Monoclinic MnZnBr4 from first principles

This crystal was built from MgZnBr4 (P2/m; itself made from MgCl2 by substitution) by replacing Mg by Mn.

Structure relaxed by rev-vdW-DF2 in the program VASP. Also run on that structure: LDA (GPAW).

Computing times, on virtual CPUs of a shared server
Method | k-points | One run
rev-vdW-DF2 (VASP) | 4×7×4 | not given
LDA (GPAW) | 4×7×4 | 7 min on 2 CPUs
One run is the wall time to compute the 6-atom cell from scratch, at fixed geometry with those k-points, plus any analysis of its bands, orbitals and charges, which differs between methods.

The formation energy's elemental references include the Br2 molecule and antiferromagnetic fcc Mn. Bulk MnZnBr4 was computed with parallel spins. At its relaxed geometry under rev-vdW-DF2, one antiparallel start ends within 15 meV per magnetic atom, so the true order is left open.

Property | rev-vdW-DF2 | LDA
Band gap (eV) | 1.28 | 1.06
Formation energy (eV/atom) | −1.005 | n/a
Spin moment per atom (μB) | 0.83 | 0.83
Volume per atom (Å³) | 25.82 | n/a
Harmonic-mean electron mass (m_e) | 0.932 | n/a

In rev-vdW-DF2 the valence edge is mainly Mn d and Br p; the conduction edge is mainly Mn d.

The crystal is monoclinic (P2/m). Its primitive cell in POSCAR format:
MnZnBr4
1.0
6.2012 0 -0.0013
0 3.7893 0
-0.0015 0 6.594
Mn Zn Br
1 1 4
Direct
0 0 0
0 0.5 0.5
0.2442 0.5 0.1699
0.7601 0 0.3372
0.2399 0 0.6628
0.7558 0.5 0.8301

Mn has 6 Br at 2.67 to 2.68 Å; Zn has 6 Br at 2.64 to 2.65 Å.